Relaxed structures: Pt3NiTe4

In Pt3NiTe4, every Te atom was replaced by S or Se. Each began in the structure of Pt3NiTe4, and the atoms and the lattice relaxed within its symmetry.

Pt3NiSe4 (R3m), held on the lattice of Pt3NiTe4, relaxed in rev-vdW-DF2 (VASP):
{"group": "R3m", "cell": {"a": 3.945, "c": 39.799}, "sites": [["Ni", "3a", 0, 0, 0.8175], ["Pt", "3a", 0, 0, 0.1858], ["Pt", "3a", 0, 0, 0.3103], ["Pt", "3a", 0, 0, 0.6817], ["Se", "3a", 0, 0, 0.0413], ["Se", "3a", 0, 0, 0.4653], ["Se", "3a", 0, 0, 0.5485], ["Se", "3a", 0, 0, 0.9497]]}
